Relaxed structures: Hf4TiCN4

One point defect at a time was put into Hf4TiCN4: N vacancy (site 1 of 4); C interstitial. The perfect cell has 30 atoms. Its lattice was held, and the atoms relaxed.

Hf4TiCN4 (Cm), relaxed in PBE (Quantum ESPRESSO):
{"group": "Cm", "cell": {"a": 5.535, "b": 3.196, "c": 13.12, "beta": 98.08}, "sites": [["C", "2a", 0.2974, 0, 0.892], ["Hf", "2a", 0.2024, 0, 0.607], ["Hf", "2a", 0.3004, 0.5, 0.4014], ["Hf", "2a", 0.4003, 0, 0.2006], ["Hf", "2a", 0.497, 0.5, 0.991], ["N", "2a", 0.0017, 0.5, 0.5051], ["N", "2a", 0.0999, 0, 0.2999], ["N", "2a", 0.1999, 0.5, 0.0999], ["N", "2a", 0.4006, 0.5, 0.7018], ["Ti", "2a", 0.1003, 0.5, 0.8012]]}

A neutral N vacancy (site 1 of 4) in Hf4TiCN4 (Cm), 30-atom cell, relaxed in PBE (Quantum ESPRESSO):
29
Lattice="4.7934 0 2.7675 -4.7934 0 2.7675 -1.5978 -12.9899 0.9225" pbc="T T T"
Hf -1.597 -12.921 0.923
Hf -1.598 -5.221 0.925
N -1.599 -1.294 0.928
Hf -3.187 -2.598 1.849
Hf -0.008 -2.6 1.85
Ti -0.124 -10.419 1.917
N -0.01 -6.546 1.851
Hf -1.56 -7.862 2.746
C -4.785 -11.575 2.773
C -1.606 -11.573 2.772
C 1.598 -11.575 2.757
Hf 1.598 -7.857 2.811
N -4.784 -3.898 2.771
N -1.608 -3.908 2.773
N 1.6 -3.898 2.757
Hf 0 -12.921 3.689
Hf -3.196 -12.839 3.69
N 0.001 -9.14 3.69
N 3.196 -9.14 3.689
Hf -3.195 -5.24 3.69
Hf -0.002 -5.221 3.689
N -3.191 -1.299 3.688
N -0.005 -1.294 3.689
Ti 1.596 -10.419 4.467
N -1.589 -6.544 4.617
N 1.598 -6.544 4.603
Hf -1.597 -2.598 4.603
Ti -1.473 -10.419 4.686
Hf -0.037 -7.857 5.513

A neutral C interstitial in Hf4TiCN4 (Cm), 30-atom cell, relaxed in PBE (Quantum ESPRESSO):
31
Lattice="4.7934 0 2.7675 -4.7934 0 2.7675 -1.5978 -12.9899 0.9225" pbc="T T T"
Hf -0.019 -0.004 0.011
Hf -1.574 -5.233 0.909
N -1.6 -1.358 0.924
N -1.782 -9.032 1.029
Ti -3.04 -10.469 1.755
N 0.001 -6.569 1.794
Hf -3.201 -2.662 1.848
Hf 0.001 -2.665 1.839
N -3.237 -6.567 1.869
Ti -0.001 -10.472 2.025
Hf 1.596 -0.009 2.748
C -4.796 -11.676 2.769
C -1.599 -11.674 2.768
C 1.597 -11.674 2.769
C -4.795 -10.296 2.768
Hf -4.794 -8.166 2.768
Hf -1.595 -7.817 2.768
Hf 1.599 -7.817 2.764
N -4.792 -3.937 2.766
N -1.6 -3.943 2.764
N 1.6 -3.943 2.771
Hf -1.581 -0.009 2.779
N 0.002 -9.033 3.48
Hf -3.215 -5.232 3.682
Hf -0.003 -5.232 3.711
N -3.196 -1.361 3.686
N 0.003 -1.361 3.692
N -3.013 -9.033 3.793
Ti -1.755 -10.472 4.524
N -1.553 -6.569 4.637
Hf -1.592 -2.665 4.615
